Relaxed structures: SrCu2SnSb2

In SrCu2SnSb2, one Sb atom in 8 was replaced by P, Ge or Te. All runs used one cell of 24 atoms, in which the atoms and the lattice relaxed.

SrCu2SnSb2 (P-3m1), relaxed in HISS:
{"group": "P-3m1", "cell": {"a": 4.519, "c": 8.439}, "sites": [["Cu", "2d", "1/3", "2/3", 0.2778], ["Sb", "2d", "1/3", "2/3", 0.741], ["Sn", "1b", 0, 0, 0.5], ["Sr", "1a", 0, 0, 0]]}

P substituting for Sb in SrCu2SnSb2 (P-3m1), 1 in 8, relaxed in r2SCAN:
{"group": "P3m1", "cell": {"a": 8.83, "c": 8.619}, "sites": [["Cu", "1a", 0, 0, 0.2835], ["Cu", "1c", "2/3", "1/3", 0.7223], ["Cu", "3d", 0.0009, 0.5005, 0.2814], ["Cu", "3d", 0.1486, 0.2971, 0.7288], ["P", "1a", 0, 0, 0.7735], ["Sb", "1c", "2/3", "1/3", 0.262], ["Sb", "3d", 0.0051, 0.5026, 0.7357], ["Sb", "3d", 0.1667, 0.3333, 0.25], ["Sn", "1b", "1/3", "2/3", 0.4884], ["Sn", "3d", 0.3309, 0.1655, 0.5037], ["Sr", "1b", "1/3", "2/3", 0.9936], ["Sr", "3d", 0.3286, 0.1643, 0.9927]]}

P substituting for Sb in SrCu2SnSb2 (P-3m1), 1 in 8, relaxed in PBEsol:
{"group": "P3m1", "cell": {"a": 8.763, "c": 8.422}, "sites": [["Cu", "1a", 0, 0, 0.2809], ["Cu", "1b", "1/3", "2/3", 0.7185], ["Cu", "3d", 0.034, 0.517, 0.2702], ["Cu", "3d", 0.334, 0.167, 0.711], ["P", "1b", "1/3", "2/3", 0.2285], ["Sb", "1a", 0, 0, 0.7378], ["Sb", "3d", 0.3388, 0.1694, 0.2661], ["Sb", "3d", 0.5002, 0.0004, 0.753], ["Sn", "1c", "2/3", "1/3", 0.5095], ["Sn", "3d", 0.172, 0.344, 0.4974], ["Sr", "1c", "2/3", "1/3", 0.0077], ["Sr", "3d", 0.168, 0.336, 0.008]]}

P substituting for Sb in SrCu2SnSb2 (P-3m1), 1 in 8, relaxed in r2SCAN+SOC:
{"group": "P3m1", "cell": {"a": 8.828, "c": 8.621}, "sites": [["Cu", "1a", 0, 0, 0.2842], ["Cu", "1c", "2/3", "1/3", 0.7225], ["Cu", "3d", 0.0009, 0.5005, 0.282], ["Cu", "3d", 0.1485, 0.297, 0.7288], ["P", "1a", 0, 0, 0.7737], ["Sb", "1c", "2/3", "1/3", 0.2615], ["Sb", "3d", 0.0051, 0.5026, 0.7357], ["Sb", "3d", 0.1667, 0.3333, 0.2496], ["Sn", "1b", "1/3", "2/3", 0.4877], ["Sn", "3d", 0.3307, 0.1654, 0.5036], ["Sr", "1b", "1/3", "2/3", 0.9935], ["Sr", "3d", 0.3287, 0.1644, 0.9926]]}

P substituting for Sb in SrCu2SnSb2 (P-3m1), 1 in 8, relaxed in HISS:
{"group": "P3m1", "cell": {"a": 8.926, "c": 8.468}, "sites": [["Cu", "1a", 0, 0, 0.2775], ["Cu", "1b", "1/3", "2/3", 0.721], ["Cu", "3d", 0.0342, 0.5171, 0.2739], ["Cu", "3d", 0.3342, 0.1671, 0.7214], ["P", "1b", "1/3", "2/3", 0.2326], ["Sb", "1a", 0, 0, 0.7367], ["Sb", "3d", 0.3375, 0.1687, 0.2636], ["Sb", "3d", 0.5001, 0.0002, 0.7439], ["Sn", "1c", "2/3", "1/3", 0.5037], ["Sn", "3d", 0.1648, 0.3296, 0.4983], ["Sr", "1c", "2/3", "1/3", 0.004], ["Sr", "3d", 0.1709, 0.3418, 0.007]]}

P substituting for Sb in SrCu2SnSb2 (P-3m1), 1 in 8, relaxed in HSE06:
{"group": "P3m1", "cell": {"a": 8.944, "c": 8.455}, "sites": [["Cu", "1a", 0, 0, 0.2789], ["Cu", "1b", "1/3", "2/3", 0.7214], ["Cu", "3d", 0.0338, 0.5169, 0.2744], ["Cu", "3d", 0.3337, 0.1669, 0.7201], ["P", "1b", "1/3", "2/3", 0.2347], ["Sb", "1a", 0, 0, 0.7382], ["Sb", "3d", 0.3378, 0.1689, 0.2633], ["Sb", "3d", 0.5001, 0.0001, 0.7441], ["Sn", "1c", "2/3", "1/3", 0.503], ["Sn", "3d", 0.1664, 0.3328, 0.4979], ["Sr", "1c", "2/3", "1/3", 0.0037], ["Sr", "3d", 0.1704, 0.3408, 0.0069]]}

Ge substituting for Sb in SrCu2SnSb2 (P-3m1), 1 in 8, relaxed in r2SCAN:
{"group": "P3m1", "cell": {"a": 8.858, "c": 8.684}, "sites": [["Cu", "1a", 0, 0, 0.2754], ["Cu", "1c", "2/3", "1/3", 0.7184], ["Cu", "3d", 0.158, 0.3161, 0.7208], ["Cu", "3d", 0.5009, 0.0018, 0.2683], ["Ge", "1a", 0, 0, 0.7477], ["Sb", "1c", "2/3", "1/3", 0.2524], ["Sb", "3d", 0.004, 0.502, 0.7422], ["Sb", "3d", 0.1666, 0.3331, 0.2574], ["Sn", "1b", "1/3", "2/3", 0.4949], ["Sn", "3d", 0.3099, 0.155, 0.5174], ["Sr", "1b", "1/3", "2/3", 0.0001], ["Sr", "3d", 0.3319, 0.1659, 0.9975]]}

Ge substituting for Sb in SrCu2SnSb2 (P-3m1), 1 in 8, relaxed in PBEsol:
{"group": "P3m1", "cell": {"a": 8.81, "c": 8.432}, "sites": [["Cu", "1a", 0, 0, 0.2846], ["Cu", "1b", "1/3", "2/3", 0.7219], ["Cu", "3d", 0.0171, 0.5085, 0.2764], ["Cu", "3d", 0.3322, 0.1661, 0.7225], ["Ge", "1b", "1/3", "2/3", 0.25], ["Sb", "1a", 0, 0, 0.7413], ["Sb", "3d", 0.337, 0.1685, 0.2611], ["Sb", "3d", 0.5, 0.0001, 0.746], ["Sn", "1c", "2/3", "1/3", 0.5045], ["Sn", "3d", 0.1778, 0.3555, 0.4889], ["Sr", "1c", "2/3", "1/3", 0.002], ["Sr", "3d", 0.1667, 0.3335, 0.0036]]}

Ge substituting for Sb in SrCu2SnSb2 (P-3m1), 1 in 8, relaxed in r2SCAN+SOC:
{"group": "P3m1", "cell": {"a": 8.859, "c": 8.672}, "sites": [["Cu", "1a", 0, 0, 0.2756], ["Cu", "1c", "2/3", "1/3", 0.718], ["Cu", "3d", 0.158, 0.316, 0.7206], ["Cu", "3d", 0.5009, 0.0018, 0.2681], ["Ge", "1a", 0, 0, 0.7482], ["Sb", "1c", "2/3", "1/3", 0.2529], ["Sb", "3d", 0.004, 0.502, 0.7423], ["Sb", "3d", 0.1666, 0.3331, 0.2572], ["Sn", "1b", "1/3", "2/3", 0.4947], ["Sn", "3d", 0.3096, 0.1548, 0.5177], ["Sr", "1b", "1/3", "2/3", 0.0001], ["Sr", "3d", 0.332, 0.166, 0.9976]]}

Ge substituting for Sb in SrCu2SnSb2 (P-3m1), 1 in 8, relaxed in HISS:
{"group": "P3m1", "cell": {"a": 8.94, "c": 8.515}, "sites": [["Cu", "1a", 0, 0, 0.272], ["Cu", "1c", "2/3", "1/3", 0.7133], ["Cu", "3d", 0.1596, 0.3191, 0.7225], ["Cu", "3d", 0.5016, 0.0031, 0.2739], ["Ge", "1a", 0, 0, 0.7406], ["Sb", "1c", "2/3", "1/3", 0.2519], ["Sb", "3d", 0.0033, 0.5017, 0.7404], ["Sb", "3d", 0.1667, 0.3334, 0.2589], ["Sn", "1b", "1/3", "2/3", 0.5029], ["Sn", "3d", 0.3071, 0.1536, 0.5123], ["Sr", "1b", "1/3", "2/3", 0.0015], ["Sr", "3d", 0.3328, 0.1664, 0.9979]]}

Ge substituting for Sb in SrCu2SnSb2 (P-3m1), 1 in 8, relaxed in HSE06:
{"group": "P3m1", "cell": {"a": 8.956, "c": 8.519}, "sites": [["Cu", "1a", 0, 0, 0.2866], ["Cu", "1b", "1/3", "2/3", 0.7266], ["Cu", "3d", 0.0151, 0.5076, 0.2772], ["Cu", "3d", 0.3306, 0.1653, 0.7244], ["Ge", "1b", "1/3", "2/3", 0.257], ["Sb", "1a", 0, 0, 0.7462], ["Sb", "3d", 0.3367, 0.1684, 0.2602], ["Sb", "3d", 0.5001, 0.0001, 0.7421], ["Sn", "1c", "2/3", "1/3", 0.499], ["Sn", "3d", 0.1788, 0.3576, 0.4885], ["Sr", "1c", "2/3", "1/3", 0.9995], ["Sr", "3d", 0.1669, 0.3338, 0.0025]]}

Te substituting for Sb in SrCu2SnSb2 (P-3m1), 1 in 8, relaxed in r2SCAN:
{"group": "P3m1", "cell": {"a": 8.915, "c": 8.719}, "sites": [["Cu", "1a", 0, 0, 0.272], ["Cu", "1b", "1/3", "2/3", 0.7218], ["Cu", "3d", 0.3358, 0.1679, 0.7166], ["Cu", "3d", 0.5027, 0.0053, 0.266], ["Sb", "1a", 0, 0, 0.7458], ["Sb", "3d", 0.0008, 0.5004, 0.75], ["Sb", "3d", 0.3314, 0.1657, 0.2565], ["Sn", "1c", "2/3", "1/3", 0.5019], ["Sn", "3d", 0.1594, 0.3188, 0.5137], ["Sr", "1c", "2/3", "1/3", 0.0018], ["Sr", "3d", 0.1661, 0.3322, 0.0015], ["Te", "1b", "1/3", "2/3", 0.2437]]}

Te substituting for Sb in SrCu2SnSb2 (P-3m1), 1 in 8, relaxed in PBEsol:
{"group": "P3m1", "cell": {"a": 8.848, "c": 8.504}, "sites": [["Cu", "1b", "1/3", "2/3", 0.2747], ["Cu", "1c", "2/3", "1/3", 0.7214], ["Cu", "3d", 0.1659, 0.3318, 0.7182], ["Cu", "3d", 0.3294, 0.1647, 0.2714], ["Sb", "1b", "1/3", "2/3", 0.7475], ["Sb", "3d", 0.1675, 0.3349, 0.2545], ["Sb", "3d", 0.3342, 0.1671, 0.7486], ["Sn", "1a", 0, 0, 0.5026], ["Sn", "3d", 0.0133, 0.5066, 0.5085], ["Sr", "1a", 0, 0, 0.0008], ["Sr", "3d", 0.0004, 0.5002, 0.0004], ["Te", "1c", "2/3", "1/3", 0.2482]]}

Te substituting for Sb in SrCu2SnSb2 (P-3m1), 1 in 8, relaxed in r2SCAN+SOC:
{"group": "P3m1", "cell": {"a": 8.909, "c": 8.729}, "sites": [["Cu", "1b", "1/3", "2/3", 0.2727], ["Cu", "1c", "2/3", "1/3", 0.7215], ["Cu", "3d", 0.1655, 0.331, 0.7165], ["Cu", "3d", 0.3279, 0.1639, 0.266], ["Sb", "1b", "1/3", "2/3", 0.7464], ["Sb", "3d", 0.1676, 0.3353, 0.256], ["Sb", "3d", 0.334, 0.167, 0.7503], ["Sn", "1a", 0, 0, 0.501], ["Sn", "3d", 0.0146, 0.5073, 0.5142], ["Sr", "1a", 0, 0, 0.0018], ["Sr", "3d", 0.0011, 0.5005, 0.0016], ["Te", "1c", "2/3", "1/3", 0.2431]]}

Te substituting for Sb in SrCu2SnSb2 (P-3m1), 1 in 8, relaxed in HISS:
{"group": "P3m1", "cell": {"a": 8.999, "c": 8.573}, "sites": [["Cu", "1a", 0, 0, 0.2691], ["Cu", "1b", "1/3", "2/3", 0.724], ["Cu", "3d", 0.3376, 0.1688, 0.7231], ["Cu", "3d", 0.5024, 0.0048, 0.2701], ["Sb", "1a", 0, 0, 0.7398], ["Sb", "3d", 0.0012, 0.5006, 0.7456], ["Sb", "3d", 0.3315, 0.1657, 0.2575], ["Sn", "1c", "2/3", "1/3", 0.5062], ["Sn", "3d", 0.1574, 0.3147, 0.5089], ["Sr", "1c", "2/3", "1/3", 0.0012], ["Sr", "3d", 0.1663, 0.3327, 0.9998], ["Te", "1b", "1/3", "2/3", 0.2449]]}

Te substituting for Sb in SrCu2SnSb2 (P-3m1), 1 in 8, relaxed in HSE06:
{"group": "P3m1", "cell": {"a": 9.019, "c": 8.553}, "sites": [["Cu", "1b", "1/3", "2/3", 0.2703], ["Cu", "1c", "2/3", "1/3", 0.7237], ["Cu", "3d", 0.1649, 0.3298, 0.7227], ["Cu", "3d", 0.3283, 0.1642, 0.2712], ["Sb", "1b", "1/3", "2/3", 0.7414], ["Sb", "3d", 0.1676, 0.3351, 0.2569], ["Sb", "3d", 0.3346, 0.1673, 0.7452], ["Sn", "1a", 0, 0, 0.5044], ["Sn", "3d", 0.0168, 0.5084, 0.5085], ["Sr", "1a", 0, 0, 0.0006], ["Sr", "3d", 0.0005, 0.5003, 0.9997], ["Te", "1c", "2/3", "1/3", 0.2469]]}
